Relaxed structures: HgZn5S4Te2

One point defect at a time was put into HgZn5S4Te2: Hg-on-S antisite (site 1 of 2); S vacancy (site 2 of 2); Zn vacancy (site 1 of 3). The perfect cell has 24 atoms. Its lattice was held, and the atoms relaxed.

A neutral Hg-on-S antisite (site 1 of 2) in HgZn5S4Te2 (R3), 24-atom cell, relaxed in PBEsol:
24
Lattice="-3.4676 6.0061 0 3.4676 6.0061 0 -3.4676 2.002 -13.1863" pbc="T T T"
Zn -5.894 6.324 -13.078
Zn -2.424 3.999 -12.969
Zn -2.123 8.045 -13.034
S -2.222 12.233 -10.765
S -2.434 4.107 -10.662
S -2.247 7.953 -10.73
Zn -0.007 8.086 -10.102
Zn -3.476 6.1 -9.986
Hg -3.403 10.105 -10.017
Te -0.068 8.078 -7.512
Te -3.518 6.138 -7.362
S -3.364 10.095 -7.442
Zn -2.085 4.089 -6.928
Zn 0.971 5.974 -6.48
Zn -2.39 8.276 -6.404
Hg -1.763 3.22 -4.515
S 0.85 6.221 -4.227
S -2.531 8.054 -4.138
Zn 0.681 4.154 -3.328
Zn -0.498 7.758 -3.233
Hg -0.165 10.804 -3.029
Te -0.02 4.099 -0.853
Te -0.01 8.078 -0.714
S -3.472 6.181 -0.617

A neutral S vacancy (site 2 of 2) in HgZn5S4Te2 (R3), 24-atom cell, relaxed in PBEsol:
23
Lattice="-3.4676 6.0061 0 3.4676 6.0061 0 -3.4676 2.002 -13.1863" pbc="T T T"
Zn -2.357 3.868 -13.024
Zn -2.171 8.037 -13.024
Zn -2.407 12.12 -13.024
S -2.338 3.992 -10.736
S -2.288 7.991 -10.736
S -2.309 12.041 -10.736
Zn -3.468 6.006 -10.435
Zn 0 8.008 -10.356
Hg -3.468 10.01 -8.45
Te -3.468 6.006 -7.649
Te 0 8.008 -7.631
Zn -2.28 4.011 -6.525
Zn 1.146 5.975 -6.525
Zn -2.334 8.032 -6.525
S -2.216 3.915 -4.248
S 1.031 5.968 -4.248
S -2.282 8.136 -4.248
Zn 0 8.008 -3.541
Zn 0 4.004 -3.437
Hg -3.468 6.006 -3.219
Te 0 4.004 -0.859
Te 0 8.008 -0.937
S -3.468 6.006 -0.707

A neutral S vacancy (site 2 of 2) in HgZn5S4Te2 (R3), 24-atom cell, relaxed in r2SCAN:
23
Lattice="-3.4942 6.0521 0 3.4942 6.0521 0 -3.4942 2.0174 -13.2854" pbc="T T T"
Zn -2.387 3.911 -13.143
Zn -2.194 8.081 -13.143
Zn -2.408 12.216 -13.143
S -2.393 4.025 -10.86
S -2.29 8.019 -10.86
S -2.306 12.164 -10.86
Zn -3.494 6.052 -10.575
Zn 0 8.07 -10.501
Hg -3.494 10.087 -8.344
Te -3.494 6.052 -7.709
Te 0 8.07 -7.712
Zn -2.417 4.036 -6.528
Zn 1.21 6.127 -6.528
Zn -2.287 7.993 -6.528
S -2.243 3.934 -4.271
S 1.034 6.028 -4.271
S -2.285 8.195 -4.271
Zn 0 4.035 -3.495
Zn 0 8.07 -3.523
Hg -3.494 6.052 -3.213
Te 0 4.035 -0.915
Te 0 8.07 -0.926
S -3.494 6.052 -0.712

A neutral Zn vacancy (site 1 of 3) in HgZn5S4Te2 (R3), 24-atom cell, relaxed in PBEsol:
23
Lattice="-3.4676 6.0061 0 3.4676 6.0061 0 -3.4676 2.002 -13.1863" pbc="T T T"
Zn -2.416 3.855 -13.068
Zn -2.142 7.991 -13.035
Zn -2.4 12.176 -13.031
S -2.407 4.003 -10.763
S -2.207 7.905 -10.715
S -2.243 12.155 -10.714
Zn -3.444 6.002 -10.026
Zn 0.031 8.044 -9.97
Hg -3.425 10.019 -9.798
Te -3.365 5.819 -7.391
Te 0.133 8.264 -7.361
S -3.552 10.019 -7.293
Zn 1.064 5.865 -6.493
Zn -2.377 8.183 -6.488
S -2.295 3.86 -4.286
S 0.977 5.985 -4.173
S -2.308 8.103 -4.163
Zn -0.121 3.983 -3.525
Zn -0.012 8.047 -3.505
Hg -3.46 5.872 -3.397
Te -0.015 4.007 -0.877
Te -0.001 8.008 -0.837
S -3.481 6.002 -0.738

A neutral Zn vacancy (site 1 of 3) in HgZn5S4Te2 (R3), 24-atom cell, relaxed in r2SCAN:
23
Lattice="-3.4942 6.0521 0 3.4942 6.0521 0 -3.4942 2.0174 -13.2854" pbc="T T T"
Zn -2.435 3.887 -13.161
Zn -2.156 8.053 -13.141
Zn -2.415 12.27 -13.143
S -2.435 4.034 -10.843
S -2.223 7.959 -10.81
S -2.257 12.253 -10.812
Zn -3.474 6.051 -10.12
Zn 0.027 8.099 -10.069
Hg -3.447 10.097 -9.87
Te -3.421 5.91 -7.465
Te 0.103 8.282 -7.445
S -3.544 10.099 -7.349
Zn 1.062 5.911 -6.521
Zn -2.401 8.252 -6.519
S -2.3 3.877 -4.282
S 0.981 6.032 -4.199
S -2.317 8.175 -4.192
Zn -0.113 4.014 -3.539
Zn -0.009 8.107 -3.517
Hg -3.473 5.907 -3.431
Te -0.01 4.037 -0.877
Te -0.004 8.067 -0.832
S -3.505 6.052 -0.73
